Al2Mo5 (C2/m)

Al2Mo5 was built from Ta2Mo5 (C2/m) by replacing Ta by Al.

Structure relaxed by r2SCAN in our DFT code. Also run on that structure: RPA@r2SCAN (VASP). Relaxed separately: the hybrid HSE06 (our DFT code) and PBEsol (our DFT code).

Computing times, on virtual CPUs of a shared AMD EPYC server
Method | k-points | One run
r2SCAN (our DFT code) | 13×13×6 | 2 min on 1 CPU
r2SCAN (VASP) | 13×13×6 | not given
PBEsol (our DFT code) | 13×13×6 | 64 s on 1 CPU
HSE06 (our DFT code) | 11×11×5 | 55 s on 8 CPUs
RPA@r2SCAN (VASP) | n/a | not given
One run is the wall time to compute the 7-atom cell from scratch, at fixed geometry with those k-points, plus any analysis of its bands, orbitals and charges, which differs between methods. The RPA's time for a cell covers about twenty starts of its program, on the primitive cell and several k-meshes, which count as one run.

The RPA's numerical error is about 5 meV per atom in a crystal with a clear gap and 15 in one without, or at times three times that, so it doesn't resolve smaller differences. HSE06 tends to make a metal's bands too wide and its moments too large, so a GGA is often nearer to measurement. The density of states is a broadened average over interpolated bands, and can be 20% or more from the value at the Fermi level itself.

The crystal is monoclinic (C2/m). Its primitive cell in POSCAR format:
Al2Mo5
1.0
4.8447 -1.5959 0.022
4.8447 1.5959 0.022
-0.9288 0 6.9869
Mo Al
5 2
Direct
0 0 0
0.1534 0.1534 0.4254
0.8466 0.8466 0.5746
0.2963 0.2963 0.8634
0.7037 0.7037 0.1366
0.4262 0.4262 0.2868
0.5738 0.5738 0.7132

At 0 K, PBEsol finds no imaginary vibration at the zone centre.

Formation energy (eV/atom): r2SCAN gives −0.127, HSE06 gives −0.118, PBEsol gives −0.105, RPA@r2SCAN gives −0.103
Volume per atom (Å³): r2SCAN gives 15.44, HSE06 gives 15.27, PBEsol gives 15.18
Density of states at E_F (states/eV per atom): r2SCAN gives 0.68, HSE06 gives 0.49, PBEsol gives 0.74
Highest phonon at Γ (cm⁻¹): PBEsol gives 342

It has no band gap in r2SCAN, and the states at the Fermi level are mainly Mo d. It has none in HSE06 either.